Relaxed structures: TaVN

Films of TaVN with (11-20) faces were cut to different thicknesses. Each has the bulk's composition, and bare surfaces. The in-plane lattice was held at the bulk's, and all atoms relaxed.

The (11-20) surface of TaVN (P3m1), 4.5 Å film, relaxed in r2SCAN:
9
Lattice="4.6367 0 0 0 5.1806 0 0 0 15.9848" pbc="T T F"
N 0.052 2.593 6.487
Ta 3.431 4.14 6.641
V 1.148 1.068 6.836
Ta 3.419 1.692 7.992
V 1.2 3.493 7.992
N 0.029 5.118 7.992
V 1.148 1.068 9.148
Ta 3.431 4.14 9.343
N 0.052 2.593 9.498

The (11-20) surface of TaVN (P3m1), 4.5 Å film, relaxed in PBEsol:
9
Lattice="4.5927 0 0 0 5.1695 0 0 0 15.9848" pbc="T T F"
N 0.051 2.59 6.51
Ta 3.446 4.174 6.621
V 1.091 1.031 6.779
Ta 3.355 1.689 7.992
V 1.19 3.455 7.992
N 0.058 5.114 7.992
V 1.091 1.031 9.206
Ta 3.446 4.174 9.364
N 0.051 2.59 9.475

The (11-20) surface of TaVN (P3m1), 6.0 Å film, relaxed in r2SCAN:
12
Lattice="4.6367 0 0 0 5.1806 0 0 0 17.4773" pbc="T T F"
N 0.057 2.569 6.511
Ta 3.407 4.158 6.602
V 1.165 1.046 6.743
V 1.181 3.534 7.907
N 0.055 5.161 7.909
Ta 3.408 1.663 7.952
Ta 3.408 4.254 9.525
V 1.181 0.944 9.57
N 0.055 2.571 9.568
V 1.165 3.636 10.734
Ta 3.407 1.568 10.876
N 0.057 5.16 10.966

The (11-20) surface of TaVN (P3m1), 6.0 Å film, relaxed in PBEsol:
12
Lattice="4.5927 0 0 0 5.1695 0 0 0 17.4773" pbc="T T F"
N 0.054 2.566 6.498
Ta 3.415 4.173 6.607
V 1.119 1.026 6.738
V 1.15 3.492 7.933
Ta 3.379 1.679 7.958
N 0.069 5.156 7.963
V 1.15 0.907 9.545
N 0.069 2.571 9.514
Ta 3.379 4.264 9.519
V 1.119 3.611 10.74
Ta 3.415 1.588 10.87
N 0.054 5.151 10.979

The (11-20) surface of TaVN (P3m1), 7.5 Å film, relaxed in r2SCAN:
15
Lattice="4.6367 0 0 0 5.1806 0 0 0 18.9697" pbc="T T F"
N 0.054 2.575 6.508
Ta 3.441 4.179 6.611
V 1.142 1.038 6.732
Ta 3.385 1.678 7.948
V 1.191 3.495 7.945
N 0.074 5.166 7.95
V 1.095 0.904 9.485
N 0.051 2.582 9.485
Ta 3.465 4.288 9.485
Ta 3.385 1.678 11.022
V 1.191 3.495 11.025
N 0.074 5.166 11.02
V 1.142 1.038 12.237
Ta 3.441 4.179 12.359
N 0.054 2.575 12.462

The (11-20) surface of TaVN (P3m1), 7.5 Å film, relaxed in PBEsol:
15
Lattice="4.5927 0 0 0 5.1695 0 0 0 18.9697" pbc="T T F"
N 0.055 2.571 6.503
Ta 3.431 4.178 6.615
V 1.114 1.031 6.736
Ta 3.364 1.685 7.96
V 1.156 3.469 7.968
N 0.078 5.157 7.965
V 1.077 0.886 9.485
N 0.06 2.583 9.485
Ta 3.43 4.292 9.485
Ta 3.364 1.685 11.009
V 1.156 3.469 11.001
N 0.078 5.157 11.005
V 1.114 1.031 12.234
Ta 3.431 4.178 12.355
N 0.055 2.571 12.467
